SnHg2Se2Te (P3m1)

SnHg2Se2Te was built from SnGe2Se2Te (P3m1; itself made from GeSe by substitution) by replacing Ge by Hg.

Method
We optimised the atoms and lattice with plane-wave rev-vdW-DF2 in VASP, keeping the symmetry.

Computing times, on virtual CPUs of a shared server
Method | k-points | One run
rev-vdW-DF2 (VASP) | 11×11×4 | 3.2 min on 1 CPU
One run is the wall time to compute the 6-atom cell from scratch, at fixed geometry with those k-points, plus any analysis of its bands, orbitals and charges, which differs between methods.

The density of states is a broadened average over interpolated bands, and can be 20% or more from the value at the Fermi level itself.

Structure
The crystal is trigonal, P3m1 (No. 156), with a = 4.214 Å, c = 10.228 Å. Its sites are Hg 1a (0, 0, 0.9926), 1b (1/3, 2/3, 0.6875); Se 1b (1/3, 2/3, 0.1586), 1c (2/3, 1/3, 0.8396); Sn 1c (2/3, 1/3, 0.3194); Te 1a (0, 0, 0.5023).

Properties
Property | rev-vdW-DF2
Formation energy (eV/atom) | −0.186
Volume per atom (Å³) | 26.22
Density of states at E_F (states/eV per atom) | 0.27

It has no band gap in rev-vdW-DF2.